Relaxed structures: Al2GaPAs2

Films of Al2GaPAs2 with (010) faces were cut to different thicknesses. Each has the bulk's composition, and bare surfaces. Indices refer to the conventional cell of the ordered crystal (Imm2). The in-plane lattice was held at the bulk's, and all atoms relaxed.

Al2GaPAs2 (Imm2), relaxed in LDA (CP2K):
{"group": "Imm2", "cell": {"a": 3.93, "b": 11.789, "c": 5.556}, "sites": [["Al", "4d", 0, 0.1622, 0.2448], ["As", "4d", 0, 0.3339, 0.0003], ["Ga", "2b", 0, 0.5, 0.2607], ["P", "2a", 0, 0, 0.9991]]}

The (010) surface of Al2GaPAs2 (Imm2), 5.9 Å film, relaxed in r2SCAN (VASP):
6
Lattice="3.9624 0 0 0 5.6018 0 0 0 16.9404" pbc="T T F"
As 0 5.595 6.26
Al 1.981 1.224 6.881
P 1.981 2.979 8.47
Ga 0 4.388 8.47
Al 1.981 1.224 10.06
As 0 5.595 10.681

The (010) surface of Al2GaPAs2 (Imm2), 5.9 Å film, relaxed in PBEsol (VASP):
6
Lattice="3.9608 0 0 0 5.6012 0 0 0 16.9404" pbc="T T F"
As 0 5.579 6.249
Al 1.98 1.219 6.902
P 1.98 3.001 8.47
Ga 0 4.408 8.47
Al 1.98 1.219 10.039
As 0 5.579 10.692

The (010) surface of Al2GaPAs2 (Imm2), 5.9 Å film, relaxed in LDA (CP2K):
6
Lattice="3.9302 0 0 0 5.5556 0 0 0 16.9404" pbc="T T F"
As 0 5.535 6.267
Al 1.965 1.213 6.901
P 1.965 2.97 8.47
Ga 0 4.367 8.47
Al 1.965 1.213 10.039
As 0 5.535 10.673

The (010) surface of Al2GaPAs2 (Imm2), 11.9 Å film, relaxed in r2SCAN (VASP):
12
Lattice="3.9624 0 0 0 5.6018 0 0 0 22.882" pbc="T T F"
As 0 5.54 6.254
Al 1.981 1.109 6.972
Ga 0 4.251 8.366
P 1.981 2.898 8.477
As 0 0.078 10.405
Al 1.981 1.528 10.433
Al 0 4.329 12.449
As 1.981 2.879 12.477
P 0 0.097 14.405
Ga 1.981 1.451 14.516
Al 0 3.91 15.91
As 1.981 2.739 16.628

The (010) surface of Al2GaPAs2 (Imm2), 11.9 Å film, relaxed in PBEsol (VASP):
12
Lattice="3.9608 0 0 0 5.6012 0 0 0 22.882" pbc="T T F"
As 0 5.527 6.243
Al 1.98 1.091 7.012
Ga 0 4.255 8.36
P 1.98 2.913 8.484
As 0 0.08 10.392
Al 1.98 1.538 10.435
Al 0 4.338 12.447
As 1.98 2.881 12.49
P 0 0.112 14.398
Ga 1.98 1.454 14.522
Al 0 3.892 15.87
As 1.98 2.726 16.639

The (010) surface of Al2GaPAs2 (Imm2), 11.9 Å film, relaxed in LDA (CP2K):
12
Lattice="3.9302 0 0 0 5.5556 0 0 0 22.882" pbc="T T F"
As 0 5.481 6.286
Al 1.965 1.092 7.022
Ga 0 4.22 8.391
P 1.965 2.883 8.505
As 0 0.082 10.409
Al 1.965 1.521 10.443
Al 0 4.299 12.439
As 1.965 2.859 12.473
P 0 0.105 14.377
Ga 1.965 1.442 14.491
Al 0 3.87 15.86
As 1.965 2.703 16.596

The (010) surface of Al2GaPAs2 (Imm2), 17.8 Å film, relaxed in r2SCAN (VASP):
18
Lattice="3.9624 0 0 0 5.6018 0 0 0 28.8237" pbc="T T F"
As 0 5.507 6.254
Al 1.981 1.08 6.965
Ga 0 4.224 8.371
P 1.981 2.869 8.468
As 0 0.044 10.416
Al 1.981 1.492 10.417
As 1.981 2.864 12.445
Al 0 4.297 12.471
P 0 0.06 14.412
Ga 1.981 1.4 14.412
As 1.981 2.864 16.379
Al 0 4.297 16.353
As 0 0.044 18.408
Al 1.981 1.492 18.407
P 1.981 2.869 20.355
Ga 0 4.224 20.453
Al 1.981 1.08 21.859
As 0 5.507 22.57

The (010) surface of Al2GaPAs2 (Imm2), 17.8 Å film, relaxed in PBEsol (VASP):
18
Lattice="3.9608 0 0 0 5.6012 0 0 0 28.8237" pbc="T T F"
As 0 5.491 6.248
Al 1.98 1.061 7.005
Ga 0 4.226 8.371
P 1.98 2.883 8.475
As 0 0.043 10.409
Al 1.98 1.499 10.416
As 1.98 2.865 12.452
Al 0 4.303 12.473
P 0 0.07 14.412
Ga 1.98 1.398 14.412
As 1.98 2.865 16.371
Al 0 4.303 16.351
As 0 0.043 18.414
Al 1.98 1.499 18.407
P 1.98 2.883 20.348
Ga 0 4.226 20.453
Al 1.98 1.061 21.819
As 0 5.491 22.576

The (010) surface of Al2GaPAs2 (Imm2), 17.8 Å film, relaxed in LDA (CP2K):
18
Lattice="3.9302 0 0 0 5.5556 0 0 0 28.8237" pbc="T T F"
As 0 5.446 6.313
Al 1.965 1.062 7.039
Ga 0 4.191 8.423
P 1.965 2.852 8.521
As 0 0.046 10.447
Al 1.965 1.484 10.45
As 1.965 2.845 12.464
Al 0 4.265 12.488
P 0 0.065 14.412
Ga 1.965 1.389 14.412
Al 0 4.265 16.336
As 1.965 2.845 16.36
As 0 0.046 18.376
Al 1.965 1.484 18.374
P 1.965 2.852 20.303
Ga 0 4.191 20.401
Al 1.965 1.062 21.784
As 0 5.446 22.51
